Na2YBiSb (P4/nmm)

Na2YBiSb was built from Na2NdBiSb (P4/nmm; itself made from Li2NdSb2 by substitution) by replacing Nd by Y.

Method
PBEsol: plane-wave DFT (VASP), gave the structure
PET-OMat-S: machine-learned potential, relaxed for itself

Computing times, on virtual CPUs of a shared server
Method | k-points | One run
PBEsol (VASP) | 7×7×3 | 93 s on 6 CPUs
r2SCAN (VASP) | 7×7×3 | 17 min on 2 CPUs
PET-OMat-S | n/a | under 1 s on 1 CPU
One run is the wall time to compute the 10-atom cell from scratch, at fixed geometry with those k-points, plus any analysis of its bands, orbitals and charges, which differs between methods.

A machine-learned potential finds that this structure, once disturbed, distorts and gains at least 220 meV per atom. The density of states is a broadened average over interpolated bands, and can be 20% or more from the value at the Fermi level itself.

Structure
The crystal is tetragonal (P4/nmm). Its primitive cell in extended XYZ format, in Å:
10
Lattice="4.7755 0 0 0 4.7755 0 0 0 12.5388" pbc="T T T"
Na 0 2.388 4.766
Na 2.388 0 7.773
Na 0 0 0
Na 2.388 2.388 0
Sb 0 0 6.269
Sb 2.388 2.388 6.269
Y 0 2.388 8.724
Y 2.388 0 3.815
Bi 2.388 0 10.459
Bi 0 2.388 2.08

Properties
Formation energy (eV/atom): PBEsol gives −0.252, PET-OMat-S gives −0.241
Volume per atom (Å³): PBEsol gives 28.60, PET-OMat-S gives 29.91
Density of states at E_F (states/eV per atom): PBEsol gives 0.17

It has no band gap in PBEsol, and the states at the Fermi level are mainly Y d and Sb p.

Stability
At 0 K, PET-OMat-S finds it unstable, with imaginary vibration at the zone centre (down to 45i cm⁻¹).